Relaxed structures: Os3NiSb3As5

Biaxial strain was applied to Os3NiSb3As5 in the (001) plane. Positive strain is tensile. Indices refer to the conventional cell of the ordered crystal (Pm). The atoms and the rest of the lattice relaxed, so that the only stress is the imposed one.

Os3NiSb3As5 (Pm), -1% biaxial strain in the (001) plane, relaxed in PBE:
{"group": "Pm", "cell": {"a": 5.563, "b": 3.139, "c": 12.874, "beta": 90.78}, "sites": [["As", "1a", 0.1741, 0, 0.3258], ["As", "1a", 0.8258, 0, 0.6744], ["As", "1b", 0.3233, 0.5, 0.0695], ["As", "1b", 0.6815, 0.5, 0.9339], ["As", "1b", 0.6825, 0.5, 0.4298], ["Ni", "1a", 0.9798, 0, 0.4951], ["Os", "1a", 0.0024, 0, 0.0012], ["Os", "1b", 0.48, 0.5, 0.2573], ["Os", "1b", 0.5277, 0.5, 0.7487], ["Sb", "1a", 0.1783, 0, 0.8162], ["Sb", "1a", 0.8242, 0, 0.1851], ["Sb", "1b", 0.3204, 0.5, 0.5631]]}

Os3NiSb3As5 (Pm), -2% biaxial strain in the (001) plane, relaxed in PBE:
{"group": "Pm", "cell": {"a": 5.507, "b": 3.108, "c": 12.939, "beta": 90.8}, "sites": [["As", "1a", 0.1725, 0, 0.3263], ["As", "1a", 0.8275, 0, 0.674], ["As", "1b", 0.3255, 0.5, 0.0696], ["As", "1b", 0.6793, 0.5, 0.9337], ["As", "1b", 0.6815, 0.5, 0.4293], ["Ni", "1a", 0.9796, 0, 0.495], ["Os", "1a", 0.0024, 0, 0.0012], ["Os", "1b", 0.4805, 0.5, 0.2574], ["Os", "1b", 0.5273, 0.5, 0.7487], ["Sb", "1a", 0.1758, 0, 0.8166], ["Sb", "1a", 0.8268, 0, 0.1846], ["Sb", "1b", 0.3214, 0.5, 0.5636]]}

Os3NiSb3As5 (Pm), -3% biaxial strain in the (001) plane, relaxed in PBE:
{"group": "Pm", "cell": {"a": 5.451, "b": 3.076, "c": 13.007, "beta": 90.82}, "sites": [["As", "1a", 0.1709, 0, 0.3269], ["As", "1a", 0.8292, 0, 0.6736], ["As", "1b", 0.3278, 0.5, 0.0697], ["As", "1b", 0.677, 0.5, 0.9335], ["As", "1b", 0.6805, 0.5, 0.4288], ["Ni", "1a", 0.9794, 0, 0.4949], ["Os", "1a", 0.0024, 0, 0.0012], ["Os", "1b", 0.4809, 0.5, 0.2574], ["Os", "1b", 0.5269, 0.5, 0.7487], ["Sb", "1a", 0.1733, 0, 0.8171], ["Sb", "1a", 0.8293, 0, 0.1842], ["Sb", "1b", 0.3225, 0.5, 0.5641]]}

Os3NiSb3As5 (Pm), -3% biaxial strain in the (001) plane, other dimensions held, relaxed in PBE:
{"group": "Pm", "cell": {"a": 5.451, "b": 3.076, "c": 12.813, "beta": 90.75}, "sites": [["As", "1a", 0.1707, 0, 0.3276], ["As", "1a", 0.8293, 0, 0.6726], ["As", "1b", 0.3273, 0.5, 0.0697], ["As", "1b", 0.6775, 0.5, 0.9337], ["As", "1b", 0.6814, 0.5, 0.4294], ["Ni", "1a", 0.9796, 0, 0.4953], ["Os", "1a", 0.0026, 0, 0.0011], ["Os", "1b", 0.4797, 0.5, 0.2574], ["Os", "1b", 0.5281, 0.5, 0.7486], ["Sb", "1a", 0.1744, 0, 0.8161], ["Sb", "1a", 0.8281, 0, 0.185], ["Sb", "1b", 0.3214, 0.5, 0.5635]]}
